Relaxed structures: Ga3P2As

One point defect at a time was put into Ga3P2As: Ga vacancy (site 4 of 6); Ga-on-As antisite (site 2 of 2). The perfect cell has 36 atoms. Its lattice was held, and the atoms relaxed.

Ga3P2As (Cm), relaxed in r2SCAN (VASP):
{"group": "Cm", "cell": {"a": 14.496, "b": 3.892, "c": 9.302, "beta": 105.91}, "sites": [["As", "2a", 0.2643, 0.5, 0.9039], ["As", "2a", 0.3199, 0.5, 0.5119], ["Ga", "2a", 0.0559, 0.5, 0.11], ["Ga", "2a", 0.1081, 0.5, 0.7181], ["Ga", "2a", 0.2174, 0, 0.4429], ["Ga", "2a", 0.278, 0, 0.0641], ["Ga", "2a", 0.3934, 0.5, 0.7813], ["Ga", "2a", 0.4469, 0.5, 0.384], ["P", "2a", 0.0956, 0, 0.5681], ["P", "2a", 0.1514, 0, 0.1811], ["P", "2a", 0.4326, 0, 0.2347], ["P", "2a", 0.4883, 0, 0.8479]]}

Ga3P2As (Cm), relaxed in PBEsol (VASP):
{"group": "Cm", "cell": {"a": 14.459, "b": 3.885, "c": 9.279, "beta": 105.89}, "sites": [["As", "2a", 0.2642, 0.5, 0.9041], ["As", "2a", 0.32, 0.5, 0.5117], ["Ga", "2a", 0.0561, 0.5, 0.1095], ["Ga", "2a", 0.108, 0.5, 0.718], ["Ga", "2a", 0.2172, 0, 0.4429], ["Ga", "2a", 0.278, 0, 0.0648], ["Ga", "2a", 0.3935, 0.5, 0.7813], ["Ga", "2a", 0.4472, 0.5, 0.3838], ["P", "2a", 0.0955, 0, 0.5684], ["P", "2a", 0.1512, 0, 0.1812], ["P", "2a", 0.4329, 0, 0.2345], ["P", "2a", 0.4882, 0, 0.8478]]}

A neutral Ga vacancy (site 4 of 6) in Ga3P2As (Cm), 36-atom cell, spin-polarized, relaxed in r2SCAN (VASP):
35
Lattice="2.5475 0 -8.9459 -7.2482 5.8383 0.0022 7.2482 5.8383 -0.0022" pbc="T T T"
Ga 6.376 3.892 -8.354
Ga -0.829 5.843 -8.369
Ga 6.419 7.78 -8.371
Ga 3.087 1.967 -7.947
Ga 3.087 5.817 -7.947
Ga 3.08 9.731 -7.945
P 4.282 3.892 -7.27
P -2.961 5.848 -7.321
P 4.287 7.775 -7.323
P 0.967 1.937 -6.835
P 0.967 5.847 -6.835
P 0.976 9.731 -6.85
Ga 0.849 3.892 -5.493
Ga 8.01 5.828 -5.484
Ga 0.761 7.795 -5.482
Ga -2.665 5.934 -4.979
Ga 4.583 7.689 -4.982
As -1.355 3.892 -4.37
As 5.812 5.614 -4.405
As -1.436 8.009 -4.403
P 2.544 3.892 -3.89
P -4.757 5.842 -3.86
P 2.491 7.781 -3.863
Ga 2.294 1.977 -2.545
Ga 2.294 5.807 -2.545
Ga 2.301 9.731 -2.52
Ga -0.974 3.892 -1.959
Ga 6.255 5.808 -1.998
Ga -0.993 7.815 -1.996
P 0.216 1.94 -1.375
P 0.216 5.844 -1.375
P 0.236 9.731 -1.347
As -3.16 3.892 -0.853
As 4.08 5.833 -0.861
As -3.168 7.789 -0.858

A neutral Ga vacancy (site 4 of 6) in Ga3P2As (Cm), 36-atom cell, spin-polarized, relaxed in PBEsol (VASP):
35
Lattice="2.5394 0 -8.9245 -7.2294 5.8275 0.001 7.2294 5.8275 -0.001" pbc="T T T"
Ga 6.358 3.885 -8.335
Ga -0.827 5.834 -8.337
Ga 6.402 7.763 -8.338
Ga 3.082 1.975 -7.917
Ga 3.082 5.795 -7.917
Ga 3.078 9.712 -7.927
P -2.957 5.841 -7.301
P 4.272 7.756 -7.302
P 4.298 3.885 -7.19
P 0.964 1.941 -6.804
P 0.964 5.829 -6.804
P 0.978 9.712 -6.842
Ga 7.982 5.812 -5.474
Ga 0.752 7.786 -5.474
Ga 0.881 3.885 -5.431
Ga -2.668 5.93 -4.963
Ga 4.561 7.667 -4.963
As -1.353 3.885 -4.361
As 5.761 5.534 -4.425
As -1.469 8.064 -4.424
P 2.675 3.885 -3.931
P -4.759 5.842 -3.845
P 2.47 7.756 -3.846
Ga 2.275 2.018 -2.561
Ga 2.275 5.752 -2.561
Ga 2.292 9.712 -2.519
Ga 6.233 5.795 -2.003
Ga -0.996 7.802 -2.002
Ga -0.983 3.885 -1.95
P 0.211 1.94 -1.375
P 0.211 5.83 -1.375
P 0.232 9.712 -1.349
As 4.06 5.826 -0.863
As -3.17 7.772 -0.862
As -3.163 3.885 -0.844

A neutral Ga-on-As antisite (site 2 of 2) in Ga3P2As (Cm), 36-atom cell, relaxed in r2SCAN (VASP):
36
Lattice="2.5475 0 -8.9459 -7.2482 5.8383 0.0022 7.2482 5.8383 -0.0022" pbc="T T T"
Ga 6.428 3.895 -8.35
Ga -0.821 5.838 -8.384
Ga 6.428 7.782 -8.35
Ga 3.097 1.951 -7.969
Ga 3.071 5.838 -7.967
Ga 3.097 9.726 -7.969
P 4.291 3.904 -7.322
P -2.944 5.838 -7.329
P 4.291 7.773 -7.322
P 1.017 1.94 -6.865
P 1.017 9.737 -6.865
P 0.969 5.838 -6.839
Ga 0.789 3.871 -5.528
Ga 8.044 5.838 -5.508
Ga 0.789 7.806 -5.528
Ga 4.483 3.941 -4.97
Ga -2.652 5.838 -4.984
Ga 4.483 7.736 -4.97
As -1.369 3.834 -4.372
Ga 5.969 5.838 -4.383
As -1.369 7.842 -4.372
P 2.437 3.882 -3.85
P -4.715 5.838 -3.887
P 2.437 7.794 -3.85
Ga 2.287 1.922 -2.529
Ga 2.27 5.838 -2.507
Ga 2.287 9.754 -2.529
Ga -0.987 3.878 -1.956
Ga -0.987 7.799 -1.956
Ga 6.226 5.838 -1.934
P 0.226 1.934 -1.366
P 0.199 5.838 -1.364
P 0.226 9.742 -1.366
As -3.171 3.881 -0.859
As -3.171 7.796 -0.859
As 4.063 5.838 -0.835

A neutral Ga-on-As antisite (site 2 of 2) in Ga3P2As (Cm), 36-atom cell, relaxed in PBEsol (VASP):
36
Lattice="2.5394 0 -8.9245 -7.2294 5.8275 0.001 7.2294 5.8275 -0.001" pbc="T T T"
Ga -0.817 5.827 -8.358
Ga 6.41 3.887 -8.322
Ga 6.41 7.768 -8.322
Ga 3.094 1.948 -7.956
Ga 3.068 5.827 -7.951
Ga 3.094 9.707 -7.956
P 4.279 3.897 -7.299
P -2.938 5.827 -7.313
P 4.279 7.758 -7.299
P 1.02 1.935 -6.85
P 0.972 5.827 -6.823
P 1.02 9.72 -6.85
Ga 0.79 3.863 -5.518
Ga 8.026 5.827 -5.498
Ga 0.79 7.792 -5.518
Ga 4.468 3.938 -4.952
Ga -2.647 5.827 -4.975
Ga 4.468 7.717 -4.952
As -1.366 3.824 -4.366
Ga 5.953 5.827 -4.378
As -1.366 7.831 -4.366
P -4.707 5.827 -3.88
P 2.425 3.875 -3.836
P 2.425 7.78 -3.836
Ga 2.277 1.917 -2.523
Ga 2.26 5.827 -2.501
Ga 2.277 9.738 -2.523
Ga -0.983 3.87 -1.951
Ga -0.983 7.785 -1.951
Ga 6.204 5.827 -1.935
P 0.222 1.927 -1.366
P 0.196 5.827 -1.361
P 0.222 9.727 -1.366
As -3.165 3.873 -0.856
As -3.165 7.782 -0.856
As 4.048 5.827 -0.829
